Relaxed structures: Zr3N2O3

Biaxial strain was applied to Zr3N2O3 in the (001) plane. Positive strain is tensile. Indices refer to the conventional cell of the ordered crystal (Cmc21). The atoms and the rest of the lattice relaxed, so that the only stress is the imposed one.

Zr3N2O3 (Cmc21), +0.75% biaxial strain in the (001) plane, relaxed in PBEsol (Quantum ESPRESSO):
{"group": "Cmc2_1", "cell": {"a": 3.982, "b": 10.768, "c": 10.663}, "sites": [["N", "4a", 0, 0.0479, 0.114], ["N", "4a", 0, 0.2929, 0.4255], ["O", "4a", 0, 0.0435, 0.3826], ["O", "4a", 0, 0.2451, 0.7407], ["O", "4a", 0, 0.3085, 0.0808], ["Zr", "4a", 0, 0.1354, 0.5605], ["Zr", "4a", 0, 0.1371, 0.9449], ["Zr", "4a", 0, 0.1857, 0.251]]}

Zr3N2O3 (Cmc21), +1.5% biaxial strain in the (001) plane, relaxed in PBEsol (Quantum ESPRESSO):
{"group": "Cmc2_1", "cell": {"a": 4.012, "b": 10.848, "c": 10.605}, "sites": [["N", "4a", 0, 0.0476, 0.1141], ["N", "4a", 0, 0.2934, 0.4258], ["O", "4a", 0, 0.044, 0.3827], ["O", "4a", 0, 0.2458, 0.7407], ["O", "4a", 0, 0.3084, 0.0805], ["Zr", "4a", 0, 0.1354, 0.5606], ["Zr", "4a", 0, 0.1367, 0.9446], ["Zr", "4a", 0, 0.1862, 0.251]]}

Zr3N2O3 (Cmc21), +2.25% biaxial strain in the (001) plane, relaxed in PBEsol (Quantum ESPRESSO):
{"group": "Cmc2_1", "cell": {"a": 4.041, "b": 10.928, "c": 10.551}, "sites": [["N", "4a", 0, 0.0474, 0.1143], ["N", "4a", 0, 0.2937, 0.4261], ["O", "4a", 0, 0.0444, 0.3827], ["O", "4a", 0, 0.2463, 0.7407], ["O", "4a", 0, 0.3083, 0.0801], ["Zr", "4a", 0, 0.1355, 0.5608], ["Zr", "4a", 0, 0.1362, 0.9444], ["Zr", "4a", 0, 0.1867, 0.251]]}

Zr3N2O3 (Cmc21), +2.25% biaxial strain in the (001) plane, other dimensions held, relaxed in PBEsol (Quantum ESPRESSO):
{"group": "Cmc2_1", "cell": {"a": 4.041, "b": 10.928, "c": 10.723}, "sites": [["N", "4a", 0, 0.0474, 0.1136], ["N", "4a", 0, 0.2928, 0.4255], ["O", "4a", 0, 0.0444, 0.3835], ["O", "4a", 0, 0.2472, 0.7394], ["O", "4a", 0, 0.3074, 0.0806], ["Zr", "4a", 0, 0.1362, 0.9461], ["Zr", "4a", 0, 0.1364, 0.5601], ["Zr", "4a", 0, 0.1855, 0.2511]]}
